Crystal record: Pt2Ni2Cu3Ru (Fmmm)

This crystal was modelled from PtNiCu2 (P4/mmm) by replacing 25% of the Cu by Ru in an ordered pattern.

Structure relaxed by r2SCAN in a DFT program. Relaxed separately: the hybrid HSE06, PBEsol and the machine-learned potential PET-OMat-S.

Computing times, on virtual CPUs of a shared AMD EPYC server
Method | k-points | One run
r2SCAN | 9×9×9 | 1.8 min on 1 CPU
PBEsol | 9×9×9 | 66 s on 1 CPU
HSE06 | 7×7×7 | 56 s on 6 CPUs
PET-OMat-S | n/a | under 1 s on 1 CPU
One run is the wall time to compute the 8-atom cell from scratch, at fixed geometry with those k-points, plus any analysis of its bands, orbitals and charges, which differs between methods.

The properties listed below are for a state with no moment on Ni. HSE06 tends to make a metal's bands too wide and its moments too large, so a GGA is often nearer to measurement. The density of states is a broadened average over interpolated bands, and can be 20% or more from the value at the Fermi level itself.

data_Pt2Ni2Cu3Ru
_symmetry_space_group_name_H-M 'Fmmm'
_symmetry_Int_Tables_number 69
_cell_length_a 7.179
_cell_length_b 7.453
_cell_length_c 7.496
_cell_angle_alpha 90
_cell_angle_beta 90
_cell_angle_gamma 90
loop_
_atom_site_label
_atom_site_fract_x
_atom_site_fract_y
_atom_site_fract_z
Ni1 0.25 0 0.25
Ru1 0 0 0.5
Cu1 0 0 0
Cu2 0.25 0.25 0
Pt1 0 0.25 0.25

At 0 K, r2SCAN finds no imaginary vibration at the zone centre. In r2SCAN it is unstable against its elements.

Property | r2SCAN | HSE06 | PBEsol | PET-OMat-S
Formation energy (eV/atom) | 0.027 | 0.080 | 0.030 | 0.025
Volume per atom (Å³) | 12.53 | 12.59 | 12.37 | 12.84
Bulk modulus (GPa) | n/a | n/a | 234 | 187
Density of states within 0.4 eV of E_F (states/eV per atom) | 1.06 | 0.68 | 1.16 | n/a
Shear modulus (GPa) | n/a | n/a | 88 | 71
Debye temperature from elasticity (K) | n/a | n/a | 369 | 335

It has no band gap in r2SCAN, and the states at the Fermi level are mainly Ru d and Ni d. It has none in HSE06 either.